Crystal record: Ca2HgZnS4 (R3m)

Ca2HgZnS4 was derived from Mg2HgZnS4 (R3m; itself made from ZnS by substitution) by replacing Mg by Ca.

Method
Structure relaxed by r2SCAN in our DFT code. Also run on that structure: the hybrid HSE06 (VASP). Relaxed separately: PBEsol (our DFT code).

Computing times, on virtual CPUs of a shared AMD EPYC server
Method | k-points | One run
r2SCAN (our DFT code) | 7×7×7 | 87 s on 1 CPU
PBEsol (our DFT code) | 7×7×7 | 52 s on 1 CPU
LAK (VASP) | 7×7×7 | not given
OFR2 (VASP) | 7×7×7 | not given
HSE06 (VASP) | 4×4×4 | not given
DD-PBE0 (VASP) | 4×4×4 | not given
One run is the wall time to compute the 8-atom cell from scratch, at fixed geometry with those k-points, plus any analysis of its bands, orbitals and charges, which differs between methods. One run of DD-PBE0 (VASP) leaves out the run for its permittivity.

Spin-orbit coupling is left out of the properties listed below, though the crystal holds Hg. The formation energy's elemental references include the S8 molecule.

Structure
The crystal is trigonal, R3m (No. 160, hexagonal axes), with a = 4.179 Å, c = 42.210 Å. Its sites are Ca 3a (0, 0, 0.4955), 3a (0, 0, 0.2531); S 3a (0, 0, 0.0666), 3a (0, 0, 0.8031), 3a (0, 0, 0.5597), 3a (0, 0, 0.3175); Zn 3a (0, 0, 0.7481); Hg 3a (0, 0, 0.0063). Ca has 4 S at 2.65 to 2.72 Å; Zn has 4 S at 2.32 to 2.49 Å; Hg has 4 S at 2.54 to 2.59 Å.

Properties
Property | Method and value
Band gap (eV) | r2SCAN gives 1.41, HSE06 gives 1.99, PBEsol gives 1.01
Formation energy (eV/atom) | r2SCAN gives −1.315, PBEsol gives −1.140
Volume per atom (Å³) | r2SCAN gives 26.60, PBEsol gives 25.90
Harmonic-mean electron mass (m_e) | r2SCAN gives 0.220, PBEsol gives 0.180
Harmonic-mean hole mass (m_e) | r2SCAN gives 0.45, PBEsol gives 0.37

In r2SCAN the gap is direct; the valence edge is mainly S p.

Stability
At 0 K, r2SCAN finds a vibration that is very soft or unstable.